Relaxed structures: Zr2PdNi3In2

One point defect at a time was put into Zr2PdNi3In2: Ni vacancy (site 3 of 3); Zr-on-In antisite. The perfect cell has 32 atoms. Its lattice was held, and the atoms relaxed.

A neutral Ni vacancy (site 3 of 3) in Zr2PdNi3In2 (P-4m2), 32-atom cell, relaxed in r2SCAN:
{"group": "I-4m2", "cell": {"a": 8.973, "c": 12.76}, "sites": [["In", "8i", 0, 0.2493, 0.1228], ["In", "8i", 0, 0.25, 0.622], ["Ni", "2a", 0, 0, 0], ["Ni", "2b", 0, 0, 0.5], ["Ni", "2d", 0, 0.5, 0.75], ["Ni", "4e", 0, 0, 0.2522], ["Ni", "4f", 0, 0.5, 0.0005], ["Ni", "8g", 0.2483, 0.2483, 0.5], ["Pd", "8h", 0.249, 0.251, 0.75], ["Zr", "8i", 0, 0.2497, 0.8805], ["Zr", "8i", 0, 0.2523, 0.3795]]}

A neutral Ni vacancy (site 3 of 3) in Zr2PdNi3In2 (P-4m2), 32-atom cell, relaxed in PBEsol:
{"group": "I-4m2", "cell": {"a": 8.916, "c": 12.676}, "sites": [["In", "8i", 0, 0.2499, 0.6217], ["In", "8i", 0, 0.2502, 0.1231], ["Ni", "2a", 0, 0, 0], ["Ni", "2b", 0, 0, 0.5], ["Ni", "2d", 0, 0.5, 0.75], ["Ni", "4e", 0, 0, 0.2518], ["Ni", "4f", 0, 0.5, 0.0002], ["Ni", "8g", 0.2486, 0.2486, 0.5], ["Pd", "8h", 0.2485, 0.2515, 0.75], ["Zr", "8i", 0, 0.2495, 0.8805], ["Zr", "8i", 0, 0.2523, 0.3791]]}

A neutral Ni vacancy (site 3 of 3) in Zr2PdNi3In2 (P-4m2), 32-atom cell, relaxed in r2SCAN+rVV10:
{"group": "I-4m2", "cell": {"a": 8.941, "c": 12.712}, "sites": [["In", "8i", 0, 0.2494, 0.1229], ["In", "8i", 0, 0.2499, 0.6219], ["Ni", "2a", 0, 0, 0], ["Ni", "2b", 0, 0, 0.5], ["Ni", "2d", 0, 0.5, 0.75], ["Ni", "4e", 0, 0, 0.2522], ["Ni", "4f", 0, 0.5, 0.0004], ["Ni", "8g", 0.2483, 0.2483, 0.5], ["Pd", "8h", 0.2488, 0.2512, 0.75], ["Zr", "8i", 0, 0.2497, 0.8805], ["Zr", "8i", 0, 0.2527, 0.3792]]}

A neutral Zr-on-In antisite in Zr2PdNi3In2 (P-4m2), 32-atom cell, relaxed in r2SCAN (doubtful: the result may have an error that comes from the set-up or the analysis):
32
Lattice="0 8.973 0 -8.973 0 0 4.4865 -4.4865 6.3799" pbc="T T T"
Ni 0 0.013 0.007
Ni -6.73 2.243 0.012
Ni -2.243 2.243 0.012
Ni 0 4.473 0.007
Zr -4.486 2.243 1.503
Zr 0 2.243 1.481
Zr 0 6.73 1.524
In -6.734 -0.005 1.56
In -2.239 -0.005 1.56
In -6.734 4.491 1.56
In -2.239 4.491 1.56
Zr -4.486 6.73 1.625
Pd 0 0.027 3.222
Pd -4.486 0.064 3.166
Pd -4.486 4.423 3.166
Pd 0 4.459 3.222
Ni -2.201 6.73 3.185
Ni 2.201 6.73 3.185
Ni -2.161 2.243 3.293
Ni 2.161 2.243 3.293
In -4.486 -2.243 4.792
In 0 -2.243 4.835
Zr 0 2.243 4.795
Zr -2.284 -0.05 4.852
Zr 2.284 -0.05 4.852
In -4.486 2.243 4.854
Zr -2.284 4.536 4.852
Zr 2.284 4.536 4.852
Ni 0 0.16 6.324
Ni -2.091 2.243 6.302
Ni 2.091 2.243 6.302
Ni 0 4.327 6.324

A neutral Zr-on-In antisite in Zr2PdNi3In2 (P-4m2), 32-atom cell, relaxed in PBEsol (doubtful: the result may have an error that comes from the set-up or the analysis):
32
Lattice="0 8.9161 0 -8.9161 0 0 4.458 -4.458 6.3379" pbc="T T T"
Ni 0 0.011 0.007
Ni -6.687 2.229 0.012
Ni -2.229 2.229 0.012
Ni 0 4.447 0.007
In -6.691 -0.004 1.549
In -2.225 -0.004 1.549
Zr -4.458 2.229 1.499
Zr 0 2.229 1.473
In -6.691 4.462 1.549
In -2.225 4.462 1.549
Zr 0 6.687 1.516
Zr -4.458 6.687 1.614
Pd -4.458 0.058 3.148
Pd -4.458 4.4 3.148
Pd 0 0.03 3.203
Pd 0 4.428 3.203
Ni -2.187 6.687 3.163
Ni 2.187 6.687 3.163
Ni -2.143 2.229 3.269
Ni 2.143 2.229 3.269
In -4.458 -2.229 4.762
In 0 -2.229 4.806
Zr -2.27 -0.05 4.818
Zr 2.27 -0.05 4.818
In -4.458 2.229 4.821
Zr 0 2.229 4.765
Zr -2.27 4.508 4.818
Zr 2.27 4.508 4.818
Ni 0 0.154 6.279
Ni -2.083 2.229 6.26
Ni 2.083 2.229 6.26
Ni 0 4.304 6.279

A neutral Zr-on-In antisite in Zr2PdNi3In2 (P-4m2), 32-atom cell, relaxed in r2SCAN+rVV10 (doubtful: the result may have an error that comes from the set-up or the analysis):
32
Lattice="0 8.9405 0 -8.9405 0 0 4.4703 -4.4703 6.3562" pbc="T T T"
Ni 0 0.013 0.006
Ni -6.706 2.235 0.012
Ni -2.235 2.235 0.012
Ni 0 4.458 0.006
Zr -4.47 2.235 1.499
Zr 0 2.235 1.476
Zr 0 6.705 1.518
In -6.71 -0.004 1.555
In -2.231 -0.004 1.555
In -6.71 4.475 1.555
In -2.231 4.475 1.555
Zr -4.47 6.705 1.62
Pd 0 0.027 3.209
Pd -4.47 0.062 3.156
Pd -4.47 4.408 3.156
Pd 0 4.444 3.209
Ni -2.194 6.705 3.173
Ni 2.194 6.705 3.173
Ni -2.156 2.235 3.275
Ni 2.156 2.235 3.275
In -4.47 -2.235 4.775
In 0 -2.235 4.817
Zr -2.276 -0.05 4.833
Zr 2.276 -0.05 4.833
In -4.47 2.235 4.835
Zr 0 2.235 4.778
Zr -2.276 4.52 4.833
Zr 2.276 4.52 4.833
Ni 0 0.153 6.303
Ni -2.09 2.235 6.282
Ni 2.09 2.235 6.282
Ni 0 4.317 6.303
